Crystal record: HfGe3Si2N8 (R3m)

This crystal was modelled from SnGe3Si2N8 (R3m; itself made from Ge3N4 by substitution) by replacing Sn by Hf.

Method
The geometry is from r2SCAN (our DFT code, 500 eV cutoff) under symmetry constraints. Single-point runs followed with the hybrid HSE06 (VASP).

Computing times, on virtual CPUs of a shared AMD EPYC server
Method | k-points | One run
r2SCAN (our DFT code) | 5×5×5 | 50 s on 1 CPU
HSE06 (VASP) | 3×3×3 | not given
revPBE0+SOC (our DFT code) | 3×3×3 | 4.2 min on 2 CPUs
One run is the wall time to compute the 14-atom cell from scratch, at fixed geometry with those k-points, plus any analysis of its bands, orbitals and charges, which differs between methods.

For the thermal conductivity, force constants were fitted to randomly displaced supercells, with k-meshes of their own, for the phonons' Boltzmann equation with three-phonon, four-phonon and isotope scattering. The crystal is perfect, ordered and at its 0 K volume, and conduction and scattering by electrons are left out. With r2SCAN or PBEsol, half of about 90 measured crystals came within a fifth and nine in ten within a factor of 2, not counting the softest and most anharmonic, for which no value is given. Heat that tunnels between modes is added, by Wigner's formula. A random alloy can conduct several times less than an ordered one, and tens of times less if its masses differ widely. A learned potential lacks long-range dipole forces, and is typically 10 to 25% from DFT.

Properties
Property | r2SCAN | HSE06
Band gap (eV) | 2.32 | 3.03
Formation energy (eV/atom) | −0.529 | n/a
Volume per atom (Å³) | 9.98 | n/a
Mean lattice thermal conductivity at 300 K (W/(m K)) | 10.6 | n/a

In r2SCAN the gap is direct; the valence edge is mainly N p. With a new fit of force constants to other supercells, with denser k-meshes, and a denser mesh of phonons, r2SCAN gives a mean lattice thermal conductivity at 300 K of 11.5 W/(m K).

Stability
At 0 K, r2SCAN finds no imaginary vibration at the zone centre.

Structure
data_HfGe3Si2N8
_symmetry_space_group_name_H-M 'R3m'
_symmetry_Int_Tables_number 160
_cell_length_a 5.841
_cell_length_b 5.841
_cell_length_c 14.19
_cell_angle_alpha 90
_cell_angle_beta 90
_cell_angle_gamma 120
loop_
_atom_site_label
_atom_site_fract_x
_atom_site_fract_y
_atom_site_fract_z
N1 0.3762 0.1881 0.2923
N2 0 0 0.6294
N3 0.5077 0.0153 0.1265
N4 0 0 0.1111
Si1 0 0 0.8785
Si2 0 0 0.5012
Ge1 0.3303 0.1651 0.0411
Hf1 0 0 0.2502